Relaxed structures: W4SSe7

One point defect at a time was put into W4SSe7: W vacancy (site 1 of 4); Se interstitial; Cu interstitial. The perfect cell has 36 atoms. Its lattice was held, and the atoms relaxed.

A neutral W vacancy (site 1 of 4) in W4SSe7 (P3m1), 36-atom cell, spin-polarized, relaxed in PBE+D3(BJ) (VASP):
{"group": "P31m", "cell": {"a": 5.654, "c": 25.42}, "sites": [["S", "1a", 0, 0, 0.939], ["S", "2b", "1/3", "2/3", 0.9392], ["Se", "1a", 0, 0, 0.3085], ["Se", "1a", 0, 0, 0.4413], ["Se", "1a", 0, 0, 0.8123], ["Se", "2b", "1/3", "2/3", 0.3083], ["Se", "2b", "1/3", "2/3", 0.4418], ["Se", "2b", "1/3", "2/3", 0.812], ["Se", "3c", 0, 0.6667, 0.0554], ["Se", "3c", 0, 0.6667, 0.1885], ["Se", "3c", 0, 0.6741, 0.5614], ["Se", "3c", 0, 0.6743, 0.6911], ["W", "1a", 0, 0, 0.1219], ["W", "2b", "1/3", "2/3", 0.1219], ["W", "2b", "1/3", "2/3", 0.626], ["W", "3c", 0, 0.6658, 0.375], ["W", "3c", 0, 0.6661, 0.8793]]}

A neutral Se interstitial in W4SSe7 (P3m1), 36-atom cell, relaxed in PBE+D3(BJ) (VASP):
37
Lattice="4.8961 -2.8268 0 0 -5.6535 0 0 0 -25.4195" pbc="T T T"
S 0.01 -4.24 -24.377
S 3.277 -4.223 -24.446
S 1.639 -1.396 -24.446
W 3.222 -6.075 -22.926
W 1.695 -3.248 -22.926
W 0.01 -0.536 -22.907
Se 0.01 -4.239 -21.346
Se 3.254 -4.229 -21.176
Se 1.663 -1.402 -21.176
Se 0.01 -3.258 -19.118
Se 1.66 -5.203 -17.122
Se 3.256 -2.376 -17.122
Se 0.01 -2.369 -16.895
W 3.195 -6.2 -15.371
W 1.722 -3.373 -15.371
W 0.01 -0.386 -15.389
Se 0.01 -2.369 -13.767
Se 1.639 -5.21 -13.663
Se 3.278 -2.383 -13.663
Se 3.278 -6.129 -10.987
Se 1.638 -3.302 -10.987
Se 0.01 -0.482 -10.985
W 1.643 -5.188 -9.312
W 0.01 -2.363 -9.308
W 3.274 -2.362 -9.312
Se 3.273 -6.131 -7.632
Se 1.643 -3.305 -7.632
Se 0.01 -0.476 -7.633
Se 1.641 -5.18 -4.924
Se 0.01 -2.353 -4.925
Se 3.275 -2.353 -4.924
W 3.274 -6.121 -3.246
W 1.643 -3.294 -3.246
W 0.01 -0.469 -3.245
Se 1.64 -5.177 -1.577
Se 0.01 -2.356 -1.576
Se 3.276 -2.35 -1.577

A neutral Cu interstitial in W4SSe7 (P3m1), 36-atom cell, relaxed in PBE+D3(BJ) (VASP):
{"group": "P31m", "cell": {"a": 5.654, "c": 25.42}, "sites": [["Cu", "1a", 0, 0, 0.9766], ["S", "3c", 0, 0.3474, 0.9316], ["Se", "1a", 0, 0, 0.0655], ["Se", "1a", 0, 0, 0.1929], ["Se", "1a", 0, 0, 0.5568], ["Se", "1a", 0, 0, 0.6897], ["Se", "2b", "1/3", "2/3", 0.0597], ["Se", "2b", "1/3", "2/3", 0.1955], ["Se", "2b", "1/3", "2/3", 0.5568], ["Se", "2b", "1/3", "2/3", 0.6898], ["Se", "3c", 0, 0.3315, 0.8041], ["Se", "3c", 0, 0.333, 0.309], ["Se", "3c", 0, 0.3334, 0.4421], ["W", "1a", 0, 0, 0.3756], ["W", "1a", 0, 0, 0.8715], ["W", "2b", "1/3", "2/3", 0.3755], ["W", "2b", "1/3", "2/3", 0.8709], ["W", "3c", 0, 0.3335, 0.6233], ["W", "3c", 0, 0.3444, 0.1279]]}
